RbKS (P42/mmc)

RbKS was derived from RbKO (P42/mmc) by replacing O by S.

VASP relaxed the cell in r2SCAN, with PBE PAW potentials (S, K_sv, Rb_sv), a 520 eV cutoff, Gaussian smearing of 0.02 eV. That geometry also served for G0W0@HSE06 (VASP).

Computing times, on virtual CPUs of a shared AMD EPYC server
Method | k-points | One run
r2SCAN (VASP) | 5×5×3 | not given
rSCAN (Quantum ESPRESSO) | 5×5×3 | 4.8 min on 2 CPUs
MS-B86bl (VASP) | 5×5×3 | not given
HSE06 (VASP) | 3×3×2 | not given
G0W0@HSE06 (VASP) | 2×2×1 | not given
evGW0@PBEsol (VASP) | 2×2×2 | not given
One run is the wall time to compute the 6-atom cell from scratch, at fixed geometry with those k-points, plus any analysis of its bands, orbitals and charges, which differs between methods.

The G0W0@HSE06 gap is rough, as its basis and k-mesh aren't fully converged. The formation energy's elemental references include the S8 molecule. For the thermal conductivity, force constants were fitted to randomly displaced supercells, with k-meshes of their own, for the phonons' Boltzmann equation with three-phonon, four-phonon and isotope scattering. The crystal is perfect, ordered and at its 0 K volume, and conduction and scattering by electrons are left out. With r2SCAN or PBEsol, half of about 90 measured crystals came within a fifth and nine in ten within a factor of 2, not counting the softest and most anharmonic, for which no value is given. Heat that tunnels between modes is added, by Wigner's formula. Where no program gave Born charges under r2SCAN, PBEsol's were used, which in eleven tests changed a value by up to 4%. A random alloy can conduct several times less than an ordered one, and tens of times less if its masses differ widely. A learned potential lacks long-range dipole forces, and is typically 10 to 25% from DFT.

Band gap (eV): r2SCAN gives 2.38, G0W0@HSE06 gives 3.90
Formation energy (eV/atom): r2SCAN gives −1.229
Volume per atom (Å³): r2SCAN gives 36.67
Mean lattice thermal conductivity at 300 K (W/(m K)): r2SCAN gives 1.70

In r2SCAN the gap is indirect; the valence edge is mainly S p. The self-consistent evGW0@PBEsol in the program VASP gives a band gap of 3.78 eV. The machine-learned potential PET-OMAD-S+D3(BJ) disagrees on the volume per atom, giving 33.44 Å³.

At 0 K, r2SCAN finds no imaginary vibration at the zone centre.

The crystal is tetragonal (P42/mmc). Its primitive cell in POSCAR format:
RbKS
1.0
5.3801 0 0
0 5.3801 0
0 0 7.6021
S K Rb
2 2 2
Direct
0 0.5 0
0.5 0 0.5
0.5 0.5 0.25
0.5 0.5 0.75
0 0 0.25
0 0 0.75